Relaxed structures: Hf3CN2

In Hf3CN2, one N atom in 8 (site 2 of 3) was replaced by B, O or S. All runs used one cell of 24 atoms, in which the atoms and the lattice relaxed.

B substituting for N (site 2 of 3) in Hf3CN2 (P2/m), 1 in 8, relaxed in r2SCAN (VASP):
{"group": "C2/m", "cell": {"a": 11.211, "b": 6.477, "c": 9.713, "beta": 125.24}, "sites": [["B", "2c", 0, 0, 0.5], ["C", "8j", 0.2491, 0.248, 0.1673], ["Hf", "4g", 0, 0.2493, 0], ["Hf", "4i", 0.2495, 0.5, 0.3317], ["Hf", "4i", 0.2497, 0, 0.9994], ["Hf", "4i", 0.2498, 0, 0.3304], ["Hf", "8j", 0.001, 0.2499, 0.6668], ["N", "2d", 0, 0.5, 0.5], ["N", "4f", 0.25, 0.25, 0.5], ["N", "4i", 0.0007, 0.5, 0.8364], ["N", "4i", 0.0021, 0, 0.1666]]}

B substituting for N (site 2 of 3) in Hf3CN2 (P2/m), 1 in 8, relaxed in PBEsol (VASP):
{"group": "C2/m", "cell": {"a": 11.15, "b": 6.445, "c": 9.661, "beta": 125.23}, "sites": [["B", "2c", 0, 0, 0.5], ["C", "8j", 0.2493, 0.2482, 0.1673], ["Hf", "4g", 0, 0.249, 0], ["Hf", "4i", 0.2485, 0.5, 0.3315], ["Hf", "4i", 0.2495, 0, 0.9992], ["Hf", "4i", 0.2499, 0, 0.3314], ["Hf", "8j", 0.0007, 0.251, 0.6674], ["N", "2d", 0, 0.5, 0.5], ["N", "4f", 0.25, 0.25, 0.5], ["N", "4i", 0.0009, 0.5, 0.8364], ["N", "4i", 0.0017, 0, 0.1667]]}

O substituting for N (site 2 of 3) in Hf3CN2 (P2/m), 1 in 8, relaxed in r2SCAN (VASP):
{"group": "C2/m", "cell": {"a": 11.156, "b": 6.452, "c": 9.652, "beta": 125.3}, "sites": [["C", "8j", 0.081, 0.2493, 0.8293], ["Hf", "4g", 0, 0.2491, 0], ["Hf", "4i", 0.0811, 0.5, 0.3315], ["Hf", "4i", 0.0831, 0, 0.3275], ["Hf", "4i", 0.25, 0, 0.9994], ["Hf", "8j", 0.1695, 0.2586, 0.6718], ["N", "2d", 0, 0.5, 0.5], ["N", "4f", 0.25, 0.25, 0.5], ["N", "4i", 0.1666, 0, 0.1681], ["N", "4i", 0.1691, 0.5, 0.1715], ["O", "2c", 0, 0, 0.5]]}

O substituting for N (site 2 of 3) in Hf3CN2 (P2/m), 1 in 8, relaxed in PBEsol (VASP):
{"group": "C2/m", "cell": {"a": 11.101, "b": 6.419, "c": 9.602, "beta": 125.31}, "sites": [["C", "8j", 0.2484, 0.2495, 0.8297], ["Hf", "4g", 0, 0.2503, 0], ["Hf", "4i", 0.2448, 0.5, 0.3286], ["Hf", "4i", 0.2495, 0, 0.9994], ["Hf", "4i", 0.2496, 0.5, 0.6677], ["Hf", "8j", 0.0015, 0.2573, 0.6709], ["N", "2d", 0, 0.5, 0.5], ["N", "4f", 0.25, 0.25, 0.5], ["N", "4i", 0.0011, 0.5, 0.1679], ["N", "4i", 0.0018, 0, 0.1703], ["O", "2c", 0, 0, 0.5]]}

S substituting for N (site 2 of 3) in Hf3CN2 (P2/m), 1 in 8, relaxed in r2SCAN (VASP):
{"group": "C2/m", "cell": {"a": 11.278, "b": 6.528, "c": 9.77, "beta": 125.16}, "sites": [["C", "8j", 0.25, 0.2487, 0.1689], ["Hf", "4g", 0, 0.249, 0], ["Hf", "4i", 0.2339, 0.5, 0.3194], ["Hf", "4i", 0.2482, 0, 0.9981], ["Hf", "4i", 0.2496, 0, 0.3311], ["Hf", "8j", 0.0041, 0.2679, 0.6794], ["N", "2d", 0, 0.5, 0.5], ["N", "4f", 0.25, 0.25, 0.5], ["N", "4i", 0.0025, 0, 0.1691], ["N", "4i", 0.0039, 0.5, 0.8426], ["S", "2c", 0, 0, 0.5]]}

S substituting for N (site 2 of 3) in Hf3CN2 (P2/m), 1 in 8, relaxed in PBEsol (VASP):
{"group": "C2/m", "cell": {"a": 11.219, "b": 6.494, "c": 9.716, "beta": 125.18}, "sites": [["C", "8j", 0.2498, 0.2513, 0.8312], ["Hf", "4g", 0, 0.2485, 0], ["Hf", "4i", 0.234, 0.5, 0.32], ["Hf", "4i", 0.2482, 0, 0.9979], ["Hf", "4i", 0.25, 0, 0.3321], ["Hf", "8j", 0.0034, 0.2669, 0.6792], ["N", "2d", 0, 0.5, 0.5], ["N", "4f", 0.25, 0.25, 0.5], ["N", "4i", 0.0022, 0, 0.1688], ["N", "4i", 0.0045, 0.5, 0.843], ["S", "2c", 0, 0, 0.5]]}
